Crystal record: Ir2RhTe8 (P-1)

This crystal was modelled from Ir3S8 (R-3) by replacing 33.3% of the Ir by Rh in an ordered pattern, then replacing S by Te.

How was it computed?
VASP relaxed the cell in r2SCAN, with PBE PAW potentials (Rh_pv, Te, Ir), a 450 eV cutoff, Gaussian smearing of 0.1 eV. That geometry also served for the hybrid HSE06 (VASP). A copy was also relaxed with PBEsol (VASP).

Computing times, on virtual CPUs of a shared Intel Xeon server
Method | k-points | One run
r2SCAN (VASP) | 6×6×6 | not given
r2SCAN (GPAW) | 6×6×6 | 7.9 min on 8 CPUs
PBEsol (VASP) | 6×6×6 | not given
rMS-RPBEl (VASP) | 6×6×6 | not given
rSCAN (VASP) | 6×6×6 | not given
HSE06 (VASP) | 6×6×6 | not given
One run is the wall time to compute the 11-atom cell from scratch, at fixed geometry with those k-points, plus any analysis of its bands, orbitals and charges, which differs between methods. HSE06 (VASP) takes its exact exchange from every second k-point along each axis.

HSE06 tends to make a metal's bands too wide and its moments too large, so a GGA is often nearer to measurement. The density of states is a broadened average over interpolated bands, and can be 20% or more from the value at the Fermi level itself.

Where are the atoms?
The crystal is triclinic (P-1). Its primitive cell in extended XYZ format, in Å:
11
Lattice="4.6179 2.6742 3.6993 -4.6176 2.6822 3.6933 0.0071 -5.363 3.7011" pbc="T T T"
Te -0.003 0.004 1.456
Te 0.011 -0.01 9.638
Te -1.174 2.025 4.183
Te 1.181 -2.032 6.911
Te -1.158 -2.034 4.186
Te 1.166 2.028 6.908
Te 2.335 0.001 4.178
Te -2.327 -0.007 6.916
Rh 0.004 -2.681 1.851
Ir 2.309 1.337 1.85
Ir -2.309 1.341 1.847

What is known of its stability?
At 0 K, the machine-learned potential PET-OMAD-S finds no imaginary vibration at the zone centre.

What does the calculation predict?
Property | r2SCAN | HSE06 | PBEsol
Formation energy (eV/atom) | −0.336 | n/a | −0.313
Volume per atom (Å³) | 24.97 | n/a | 23.92
Density of states within 0.4 eV of E_F (states/eV per atom) | 0.32 | 0.27 | 0.34

It has no band gap in r2SCAN, and the states at the Fermi level are mainly Te p, Ir d and Rh d. It has none in HSE06 either. Local-orbital vdW-DF2 in the program SIESTA disagrees on the volume per atom, giving 29.60 Å³.